Relaxed structures: La2CoIn8

The amount of Pb in La2CoIn8 was varied, by putting it in place of one In atom (site 3 of 3) in cells of 22 and 11 atoms. In each cell the atoms and the lattice relaxed.

La2CoIn8 (P4/mmm), relaxed in LDA (VASP):
{"group": "P4/mmm", "cell": {"a": 4.579, "c": 12.18}, "sites": [["Co", "1b", 0, 0, 0.5], ["In", "2f", 0, 0.5, 0], ["In", "2h", 0.5, 0.5, 0.194], ["In", "4i", 0, 0.5, 0.3848], ["La", "2g", 0, 0, 0.1957]]}

La2CoIn8 (P4/mmm), relaxed in vdW-DF-cx (SIESTA):
{"group": "P4/mmm", "cell": {"a": 4.652, "c": 12.38}, "sites": [["Co", "1b", 0, 0, 0.5], ["In", "2f", 0, 0.5, 0], ["In", "2h", 0.5, 0.5, 0.1931], ["In", "4i", 0, 0.5, 0.3843], ["La", "2g", 0, 0, 0.1954]]}

Pb substituting for In (site 3 of 3) in La2CoIn8 (P4/mmm), 6.25% Pb, relaxed in r2SCAN (VASP):
{"group": "I4mm", "cell": {"a": 6.632, "c": 24.947}, "sites": [["Co", "4b", 0, 0.5, 0.2499], ["In", "2a", 0, 0, 0.099], ["In", "2a", 0, 0, 0.5976], ["In", "2a", 0, 0, 0.9016], ["In", "8c", 0.2464, 0.2464, 0.0012], ["In", "8c", 0.2477, 0.2477, 0.8063], ["In", "8c", 0.2497, 0.2497, 0.6921], ["La", "4b", 0, 0.5, 0.0981], ["La", "4b", 0, 0.5, 0.4024], ["Pb", "2a", 0, 0, 0.4028]]}

Pb substituting for In (site 3 of 3) in La2CoIn8 (P4/mmm), 6.25% Pb, relaxed in PBEsol (GPAW):
{"group": "I4mm", "cell": {"a": 6.548, "c": 24.633}, "sites": [["Co", "4b", 0, 0.5, 0.2499], ["In", "2a", 0, 0, 0.0984], ["In", "2a", 0, 0, 0.5969], ["In", "2a", 0, 0, 0.9023], ["In", "8c", 0.2467, 0.2467, 0.0011], ["In", "8c", 0.2477, 0.2477, 0.8067], ["In", "8c", 0.2497, 0.2497, 0.6918], ["La", "4b", 0, 0.5, 0.0979], ["La", "4b", 0, 0.5, 0.4024], ["Pb", "2a", 0, 0, 0.4034]]}

Pb substituting for In (site 3 of 3) in La2CoIn8 (P4/mmm), 6.25% Pb, relaxed in LDA (VASP):
{"group": "I4mm", "cell": {"a": 6.49, "c": 24.428}, "sites": [["Co", "4b", 0, 0.5, 0.2498], ["In", "2a", 0, 0, 0.0986], ["In", "2a", 0, 0, 0.5968], ["In", "2a", 0, 0, 0.9022], ["In", "8c", 0.2464, 0.2464, 0.0011], ["In", "8c", 0.2476, 0.2476, 0.8067], ["In", "8c", 0.2496, 0.2496, 0.6917], ["La", "4b", 0, 0.5, 0.0979], ["La", "4b", 0, 0.5, 0.4025], ["Pb", "2a", 0, 0, 0.4036]]}

Pb substituting for In (site 3 of 3) in La2CoIn8 (P4/mmm), 6.25% Pb, relaxed in vdW-DF-cx (SIESTA):
{"group": "I4mm", "cell": {"a": 6.592, "c": 24.837}, "sites": [["Co", "4b", 0, 0.5, 0.2498], ["In", "2a", 0, 0, 0.0982], ["In", "2a", 0, 0, 0.5962], ["In", "2a", 0, 0, 0.9023], ["In", "8c", 0.2462, 0.2462, 0.0011], ["In", "8c", 0.2481, 0.2481, 0.807], ["In", "8c", 0.2495, 0.2495, 0.6916], ["La", "4b", 0, 0.5, 0.0978], ["La", "4b", 0, 0.5, 0.4026], ["Pb", "2a", 0, 0, 0.4041]]}

Pb substituting for In (site 3 of 3) in La2CoIn8 (P4/mmm), 12.5% Pb, relaxed in r2SCAN (VASP):
11
Lattice="-4.6869 0 0 0 -4.6869 0 0 0 12.6221" pbc="T T T"
In 0 -2.343 0.073
In -2.343 0 0.073
In -2.343 -2.343 2.494
La 0 0 2.504
In 0 -2.343 4.845
In -2.343 0 4.845
Co 0 0 6.298
In 0 -2.343 7.685
In -2.343 0 7.685
Pb -2.343 -2.343 10.146
La 0 0 10.15

Pb substituting for In (site 3 of 3) in La2CoIn8 (P4/mmm), 12.5% Pb, relaxed in PBEsol (GPAW):
11
Lattice="-4.6295 0 0 0 -4.6295 0 0 0 12.4337" pbc="T T T"
In 0 -2.315 0.064
In -2.315 0 0.064
In -2.315 -2.315 2.447
La 0 0 2.456
In 0 -2.315 4.764
In -2.315 0 4.764
Co 0 0 6.205
In 0 -2.315 7.587
In -2.315 0 7.587
Pb -2.315 -2.315 10.016
La 0 0 9.997

Pb substituting for In (site 3 of 3) in La2CoIn8 (P4/mmm), 12.5% Pb, relaxed in LDA (VASP):
11
Lattice="-4.5884 0 0 0 -4.5884 0 0 0 12.3315" pbc="T T T"
In 0 -2.294 0.066
In -2.294 0 0.066
In -2.294 -2.294 2.429
La 0 0 2.434
In 0 -2.294 4.724
In -2.294 0 4.724
Co 0 0 6.152
In 0 -2.294 7.522
In -2.294 0 7.522
Pb -2.294 -2.294 9.939
La 0 0 9.915

Pb substituting for In (site 3 of 3) in La2CoIn8 (P4/mmm), 12.5% Pb, relaxed in vdW-DF-cx (SIESTA):
11
Lattice="-4.6603 0 0 0 -4.6603 0 0 0 12.5481" pbc="T T T"
In 0 -2.33 0.069
In -2.33 0 0.069
In -2.33 -2.33 2.463
La 0 0 2.476
In 0 -2.33 4.802
In -2.33 0 4.802
Co 0 0 6.256
In 0 -2.33 7.661
In -2.33 0 7.661
Pb -2.33 -2.33 10.116
La 0 0 10.093
